Trigonal ZrNbMoC2 from first principles

The starting structure is that of Ta2VC2 (R-3m), with Ta replaced by equal parts of Zr and Mo and V replaced by Nb in one ordered arrangement.

How was it computed?
Structure relaxed by PBEsol in a DFT program. Relaxed separately: the machine-learned potential PET-OMat-S.

Computing times, on virtual CPUs of a shared Intel Xeon (Granite Rapids) server
Method | k-points | One run
PBEsol | 14×14×14 | 2.5 min on 1 CPU
r2SCAN | 14×14×14 | 2.5 min on 1 CPU
PET-OMat-S | n/a | under 1 s on 1 CPU
One run is the wall time to compute the 5-atom cell from scratch, at fixed geometry with those k-points, plus any analysis of its bands, orbitals and charges, which differs between methods.

The formation energy's elemental references include diamond-cubic C. The plasma energy is the unscreened one, from the bands' slopes on the Fermi surface, which was sampled on a fine grid of its own, and not on the k-mesh. It is not the plasmon's energy, which is shifted by transitions between bands. Among metals that have been measured, Drude fits to optical data mostly come within 10% of such values for simple and noble metals. They are up to about 40% lower for transition metals and their compounds, and lower still for strongly correlated ones. The mean over directions is a root mean square. The resistivity is only the part that phonons cause in a perfect, ordered crystal, by the Boltzmann equation with harmonic phonons and no thermal expansion. In tests, half of 39 compounds measured 1.2 to 2 times PBEsol's, in part from their defects. A third measured more, carbides often several times as much, and a few somewhat less. The mean over directions is the inverse of the mean conductivity, and is near a polycrystal's value.

Where are the atoms?
data_ZrNbMoC2
_symmetry_space_group_name_H-M 'R3m'
_symmetry_Int_Tables_number 160
_cell_length_a 3.176
_cell_length_b 3.176
_cell_length_c 22.239
_cell_angle_alpha 90
_cell_angle_beta 90
_cell_angle_gamma 120
loop_
_atom_site_label
_atom_site_fract_x
_atom_site_fract_y
_atom_site_fract_z
C1 0 0 0.3951
C2 0 0 0.6107
Zr1 0 0 0.2193
Nb1 0 0 0.0018
Mo1 0 0 0.7731

What does the calculation predict?
Property | PBEsol | PET-OMat-S
Formation energy (eV/atom) | −0.562 | −0.505
Volume per atom (Å³) | 12.95 | 13.33
Resistivity from phonons at 300 K (mean over directions), in μΩ cm | 24.1 | n/a
Drude plasma energy (mean over directions), in eV | 3.86 | n/a

It has no band gap in PBEsol, and the states at the Fermi level are mainly Mo d and Zr d.

What is known of its stability?
At 0 K, PBEsol finds no imaginary vibration in a supercell of 135 atoms.